Tetragonal Pt2Cd2SeTe3 from first principles

Pt2Cd2SeTe3 was modelled from Sn2Ge2SeTe3 (I4/mmm; itself made from GeTe by substitution) by replacing Ge by Cd, then replacing Sn by Pt.

Method
r2SCAN: meta-GGA DFT (VASP), gave the structure
HSE06: hybrid DFT (VASP), at the r2SCAN geometry
PBEsol: plane-wave DFT (GPAW), relaxed for itself
PET-MAD-S 1.6: machine-learned potential, relaxed for itself

Computing times, on virtual CPUs of a shared Intel Xeon server
Method | k-points | One run
r2SCAN (VASP) | 8×8×8 | not given
r2SCAN (GPAW) | 8×8×8 | 6.6 min on 8 CPUs
PBEsol (GPAW) | 8×8×8 | 2.6 min on 6 CPUs
HSE06 (VASP) | 6×6×6 | not given
PET-MAD-S 1.6 | n/a | under 1 s on 1 CPU
One run is the wall time to compute the 8-atom cell from scratch, at fixed geometry with those k-points, plus any analysis of its bands, orbitals and charges, which differs between methods. HSE06 (VASP) takes its exact exchange from every second k-point along each axis.

A machine-learned potential finds that this structure, once disturbed, distorts and gains at least 96 meV per atom. HSE06 tends to make a metal's bands too wide and its moments too large, so a GGA is often nearer to measurement. The density of states is a broadened average over interpolated bands, and can be 20% or more from the value at the Fermi level itself.

Structure
The crystal is tetragonal (I4/mmm). Its primitive cell in POSCAR format:
Pt2Cd2SeTe3
1.0
-2.8673 2.8673 5.6758
2.8673 -2.8673 5.6758
2.8673 2.8673 -5.6758
Cd Se Pt Te
2 1 2 3
Direct
0.2404 0.2404 0
0.7596 0.7596 0
0 0 0
0.5 0 0.5
0 0.5 0.5
0.25 0.75 0.5
0.75 0.25 0.5
0.5 0.5 0

Stability
At 0 K, PET-MAD-S 1.6 finds it unstable, with imaginary vibration at the zone centre (down to 62i cm⁻¹).

Properties
Method | Formation energy (eV/atom) | Volume per atom (Å³) | Bulk modulus (GPa) | Density of states at E_F (states/eV per atom)
r2SCAN | −0.156 | 23.33 | n/a | 0.41
HSE06 | n/a | n/a | n/a | 0.29
PBEsol | −0.103 | 22.40 | n/a | 0.45
PET-MAD-S 1.6 | −0.115 | 23.50 | 76 | n/a

It has no band gap in r2SCAN, and the states at the Fermi level are mainly Pt d and Te p. It has none in HSE06 either.